Relaxed structures: Al3NPAs

Films of Al3NPAs with (11-20) faces were cut to different thicknesses. Each has the bulk's composition, and bare surfaces. Indices refer to the conventional cell of the ordered crystal (P3m1). The in-plane lattice was held at the bulk's, and all atoms relaxed.

The (11-20) surface of Al3NPAs (P3m1), 3.7 Å film, relaxed in r2SCAN (VASP):
12
Lattice="9.075 0 0 0 6.343 0 0 0 14.8284" pbc="T T F"
P 5.116 1.321 6.179
As 8.058 4.493 6.178
Al 3.026 1.321 7.192
Al 0.336 2.907 7.414
N 2.139 2.907 7.414
Al 6.281 2.907 7.414
Al 0.336 6.079 7.414
N 2.139 6.079 7.414
Al 6.281 6.079 7.414
Al 3.026 4.493 7.636
P 5.116 4.493 8.649
As 8.058 1.321 8.651

The (11-20) surface of Al3NPAs (P3m1), 3.7 Å film, relaxed in PBEsol (VASP):
12
Lattice="9.1002 0 0 0 6.3342 0 0 0 14.8284" pbc="T T F"
P 5.134 1.32 6.153
As 8.07 4.487 6.157
Al 3.045 1.32 7.195
Al 0.333 2.903 7.414
N 2.145 2.903 7.414
Al 6.299 2.903 7.414
Al 0.333 6.07 7.414
N 2.145 6.07 7.414
Al 6.299 6.07 7.414
Al 3.045 4.487 7.634
As 8.07 1.32 8.671
P 5.134 4.487 8.676

The (11-20) surface of Al3NPAs (P3m1), 5.5 Å film, relaxed in r2SCAN (VASP):
18
Lattice="9.075 0 0 0 6.343 0 0 0 16.6568" pbc="T T F"
As 8.574 5.376 6.058
P 5.043 1.107 6.181
Al 0.393 3.263 6.719
Al 6.195 5.511 6.677
N 2.163 2.941 6.901
Al 2.852 1.227 6.971
Al 5.761 1.919 8.328
As 8.211 1.942 8.328
Al 2.771 4.06 8.328
P 5.162 4.192 8.328
Al 0.308 6.156 8.328
N 2.217 6.311 8.328
Al 2.852 1.227 9.685
N 2.163 2.941 9.756
Al 0.393 3.263 9.938
Al 6.195 5.511 9.98
P 5.043 1.107 10.476
As 8.574 5.376 10.599

The (11-20) surface of Al3NPAs (P3m1), 5.5 Å film, relaxed in PBEsol (VASP):
18
Lattice="9.1002 0 0 0 6.3342 0 0 0 16.6568" pbc="T T F"
As 8.611 5.386 6.044
P 5.055 1.123 6.16
Al 0.388 3.255 6.729
Al 6.228 5.524 6.699
N 2.168 2.937 6.898
Al 2.861 1.218 6.974
Al 5.746 1.899 8.328
As 8.215 1.913 8.328
Al 2.767 4.079 8.328
P 5.173 4.186 8.328
Al 0.315 6.117 8.328
N 2.237 6.263 8.328
Al 2.861 1.218 9.683
N 2.168 2.937 9.759
Al 0.388 3.255 9.928
Al 6.228 5.524 9.958
P 5.055 1.123 10.497
As 8.611 5.386 10.613

The (11-20) surface of Al3NPAs (P3m1), 7.3 Å film, relaxed in r2SCAN (VASP):
24
Lattice="9.075 0 0 0 6.343 0 0 0 18.4852" pbc="T T F"
As 8.568 5.336 5.956
P 5.039 1.124 6.152
Al 6.218 5.564 6.734
Al 0.416 3.291 6.795
N 2.16 2.939 7.123
Al 2.935 1.263 7.178
Al 5.876 2.033 8.146
Al 0.316 6.187 8.148
As 8.297 1.969 8.347
P 5.12 4.237 8.309
Al 2.746 4.166 8.385
N 2.22 6.292 8.364
Al 2.746 0.994 10.101
N 2.22 3.12 10.121
As 8.297 5.14 10.139
P 5.12 1.066 10.176
Al 0.316 3.016 10.337
Al 5.876 5.205 10.339
Al 2.935 4.434 11.308
N 2.16 6.11 11.362
Al 0.416 0.12 11.691
Al 6.218 2.392 11.752
P 5.039 4.296 12.334
As 8.568 2.165 12.529

The (11-20) surface of Al3NPAs (P3m1), 7.3 Å film, relaxed in PBEsol (VASP):
24
Lattice="9.1002 0 0 0 6.3342 0 0 0 18.4852" pbc="T T F"
As 8.599 5.337 5.933
P 5.061 1.135 6.128
Al 0.406 3.284 6.812
Al 6.259 5.58 6.773
N 2.161 2.931 7.128
Al 2.959 1.258 7.189
Al 5.878 2.028 8.143
Al 0.325 6.163 8.135
P 5.121 4.234 8.313
As 8.308 1.949 8.368
Al 2.741 4.175 8.387
N 2.234 6.264 8.362
Al 2.741 1.008 10.098
N 2.234 3.097 10.123
As 8.308 5.117 10.118
P 5.121 1.067 10.172
Al 5.878 5.195 10.342
Al 0.325 2.996 10.35
Al 2.959 4.425 11.296
N 2.161 6.098 11.357
Al 0.406 0.117 11.674
Al 6.259 2.413 11.712
P 5.061 4.302 12.357
As 8.599 2.17 12.552
